Relaxed structures: ScNi5

Biaxial strain was applied to ScNi5 in the (111) plane. Positive strain is tensile. The atoms and the rest of the lattice relaxed, so that the only stress is the imposed one.

ScNi5 (F-43m), relaxed in HISS (our DFT code):
{"group": "F-43m", "cell": {"a": 6.6}, "sites": [["Ni", "4c", 0.25, 0.25, 0.25], ["Ni", "16e", 0.1238, 0.1238, 0.6238], ["Sc", "4a", 0, 0, 0]]}

ScNi5 (F-43m), -0.8% biaxial strain in the (111) plane, relaxed in r2SCAN (our DFT code):
{"group": "R3m", "cell": {"a": 4.637, "c": 11.522}, "sites": [["Ni", "3a", 0, 0, 0.2494], ["Ni", "3a", 0, 0, 0.624], ["Ni", "9b", 0.0025, 0.5013, 0.1256], ["Sc", "3a", 0, 0, 0.9997]]}

ScNi5 (F-43m), -0.8% biaxial strain in the (111) plane, relaxed in PBEsol (our DFT code):
{"group": "R3m", "cell": {"a": 4.62, "c": 11.48}, "sites": [["Ni", "3a", 0, 0, 0.3758], ["Ni", "3a", 0, 0, 0.7505], ["Ni", "9b", 0.1677, 0.3354, 0.2078], ["Sc", "3a", 0, 0, 0.0003]]}

ScNi5 (F-43m), -0.8% biaxial strain in the (111) plane, relaxed in LDA (VASP):
{"group": "R3m", "cell": {"a": 4.571, "c": 11.362}, "sites": [["Ni", "3a", 0, 0, 0.2495], ["Ni", "3a", 0, 0, 0.6242], ["Ni", "9b", 0.002, 0.501, 0.1255], ["Sc", "3a", 0, 0, 0.9996]]}

ScNi5 (F-43m), -0.8% biaxial strain in the (111) plane, relaxed in HSE06 (our DFT code):
{"group": "R3m", "cell": {"a": 4.645, "c": 11.55}, "sites": [["Ni", "3a", 0, 0, 0.249], ["Ni", "3a", 0, 0, 0.6241], ["Ni", "9b", 0.0028, 0.5014, 0.1258], ["Sc", "3a", 0, 0, 0.9996]]}

ScNi5 (F-43m), +0.8% biaxial strain in the (111) plane, relaxed in r2SCAN (our DFT code):
{"group": "R3m", "cell": {"a": 4.712, "c": 11.38}, "sites": [["Ni", "3a", 0, 0, 0.2505], ["Ni", "3a", 0, 0, 0.6239], ["Ni", "9b", 0.003, 0.5015, 0.1251], ["Sc", "3a", 0, 0, 0.0003]]}

ScNi5 (F-43m), +0.8% biaxial strain in the (111) plane, relaxed in PBEsol (our DFT code):
{"group": "R3m", "cell": {"a": 4.695, "c": 11.34}, "sites": [["Ni", "3a", 0, 0, 0.3759], ["Ni", "3a", 0, 0, 0.7495], ["Ni", "9b", 0.1679, 0.3358, 0.2083], ["Sc", "3a", 0, 0, 0.9997]]}

ScNi5 (F-43m), +0.8% biaxial strain in the (111) plane, relaxed in LDA (VASP):
{"group": "R3m", "cell": {"a": 4.645, "c": 11.216}, "sites": [["Ni", "3a", 0, 0, 0.2505], ["Ni", "3a", 0, 0, 0.6241], ["Ni", "9b", 0.0024, 0.5012, 0.125], ["Sc", "3a", 0, 0, 0.0004]]}

ScNi5 (F-43m), +0.8% biaxial strain in the (111) plane, relaxed in HSE06 (our DFT code):
{"group": "R3m", "cell": {"a": 4.72, "c": 11.394}, "sites": [["Ni", "3a", 0, 0, 0.3763], ["Ni", "3a", 0, 0, 0.7492], ["Ni", "9b", 0.1683, 0.3366, 0.2083], ["Sc", "3a", 0, 0, 0.9996]]}

ScNi5 (F-43m), +1.6% biaxial strain in the (111) plane, relaxed in r2SCAN (our DFT code):
{"group": "R3m", "cell": {"a": 4.749, "c": 11.311}, "sites": [["Ni", "3a", 0, 0, 0.3761], ["Ni", "3a", 0, 0, 0.749], ["Ni", "9b", 0.1683, 0.3367, 0.2085], ["Sc", "3a", 0, 0, 0.9994]]}

ScNi5 (F-43m), +1.6% biaxial strain in the (111) plane, relaxed in PBEsol (our DFT code):
{"group": "R3m", "cell": {"a": 4.732, "c": 11.272}, "sites": [["Ni", "3a", 0, 0, 0.3759], ["Ni", "3a", 0, 0, 0.7491], ["Ni", "9b", 0.168, 0.3361, 0.2086], ["Sc", "3a", 0, 0, 0.9993]]}

ScNi5 (F-43m), +1.6% biaxial strain in the (111) plane, relaxed in LDA (VASP):
{"group": "R3m", "cell": {"a": 4.682, "c": 11.145}, "sites": [["Ni", "3a", 0, 0, 0.2509], ["Ni", "3a", 0, 0, 0.6241], ["Ni", "9b", 0.0027, 0.5013, 0.1248], ["Sc", "3a", 0, 0, 0.0007]]}

ScNi5 (F-43m), +1.6% biaxial strain in the (111) plane, relaxed in HISS (our DFT code):
{"group": "R3m", "cell": {"a": 4.741, "c": 11.275}, "sites": [["Ni", "3a", 0, 0, 0.3765], ["Ni", "3a", 0, 0, 0.7486], ["Ni", "9b", 0.1684, 0.3368, 0.2086], ["Sc", "3a", 0, 0, 0.9991]]}

ScNi5 (F-43m), +1.6% biaxial strain in the (111) plane, relaxed in HSE06 (our DFT code):
{"group": "R3m", "cell": {"a": 4.758, "c": 11.321}, "sites": [["Ni", "3a", 0, 0, 0.2514], ["Ni", "3a", 0, 0, 0.6236], ["Ni", "9b", 0.0035, 0.5018, 0.1247], ["Sc", "3a", 0, 0, 0.0008]]}

ScNi5 (F-43m), +1.6% biaxial strain in the (111) plane, other dimensions held, relaxed in r2SCAN (our DFT code):
{"group": "R3m", "cell": {"a": 4.749, "c": 11.45}, "sites": [["Ni", "3a", 0, 0, 0.3761], ["Ni", "3a", 0, 0, 0.7493], ["Ni", "9b", 0.1682, 0.3365, 0.2083], ["Sc", "3a", 0, 0, 0.9997]]}

ScNi5 (F-43m), +1.6% biaxial strain in the (111) plane, other dimensions held, relaxed in PBEsol (our DFT code):
{"group": "R3m", "cell": {"a": 4.732, "c": 11.409}, "sites": [["Ni", "3a", 0, 0, 0.3759], ["Ni", "3a", 0, 0, 0.7493], ["Ni", "9b", 0.1679, 0.3359, 0.2084], ["Sc", "3a", 0, 0, 0.9996]]}

ScNi5 (F-43m), +1.6% biaxial strain in the (111) plane, other dimensions held, relaxed in LDA (VASP):
{"group": "R3m", "cell": {"a": 4.682, "c": 11.287}, "sites": [["Ni", "3a", 0, 0, 0.2506], ["Ni", "3a", 0, 0, 0.6241], ["Ni", "9b", 0.0025, 0.5012, 0.125], ["Sc", "3a", 0, 0, 0.0004]]}

ScNi5 (F-43m), +1.6% biaxial strain in the (111) plane, other dimensions held, relaxed in HSE06 (our DFT code):
{"group": "R3m", "cell": {"a": 4.758, "c": 11.471}, "sites": [["Ni", "3a", 0, 0, 0.2511], ["Ni", "3a", 0, 0, 0.6236], ["Ni", "9b", 0.0033, 0.5017, 0.125], ["Sc", "3a", 0, 0, 0.0004]]}
